Computed properties of Ag3Cu2 (P4/mmm)

The starting structure is a calculated one from the Open Quantum Materials Database.

Structure relaxed by r2SCAN in our DFT code. Relaxed separately: PBEsol (our DFT code) and the machine-learned potential PET-OMat-S.

Computing times, on virtual CPUs of a shared AMD EPYC server
Method | k-points | One run
r2SCAN (our DFT code) | 12×12×2 | 69 s on 1 CPU
r2SCAN (VASP) | 12×12×2 | not given
PBEsol (our DFT code) | 12×12×2 | 51 s on 1 CPU
mBEEF (VASP) | 12×12×2 | not given
r2SCAN+SOC (our DFT code) | 12×12×2 | 85 s on 2 CPUs
HSE06 (our DFT code) | 11×11×2 | 38 s on 8 CPUs
HISS (our DFT code) | 11×11×2 | 33 s on 8 CPUs
PET-OMat-S | n/a | under 1 s on 1 CPU
One run is the wall time to compute the 10-atom cell from scratch, at fixed geometry with those k-points, plus any analysis of its bands, orbitals and charges, which differs between methods.

The density of states is a broadened average over interpolated bands, and can be 20% or more from the value at the Fermi level itself.

The crystal is tetragonal (P4/mmm). Its primitive cell in POSCAR format:
Ag3Cu2
1.0
2.8682 0 0
0 2.8682 0
0 0 18.1832
Cu Ag
4 6
Direct
0 0 0
0.5 0.5 0.5
0 0 0.4233
0 0 0.5767
0 0 0.2113
0 0 0.7887
0.5 0.5 0.0967
0.5 0.5 0.9033
0.5 0.5 0.326
0.5 0.5 0.674

At 0 K, PBEsol finds no imaginary vibration at the zone centre, though PET-OMat-S finds a vibration that is very soft or unstable. In r2SCAN it is unstable against its elements.

Property | r2SCAN | PBEsol | PET-OMat-S
Formation energy (eV/atom) | 0.060 | 0.052 | 0.050
Volume per atom (Å³) | 14.96 | 14.55 | 15.41
Bulk modulus (GPa) | n/a | 134 | 102
Density of states at E_F (states/eV per atom) | 0.28 | 0.29 | n/a
Highest phonon at Γ (cm⁻¹) | n/a | 229 | 211

It has no band gap in r2SCAN. It has none in HSE06 or HISS either.

A sample of this composition has been made, with a cell that fits Fm-3m (Klement, 1962).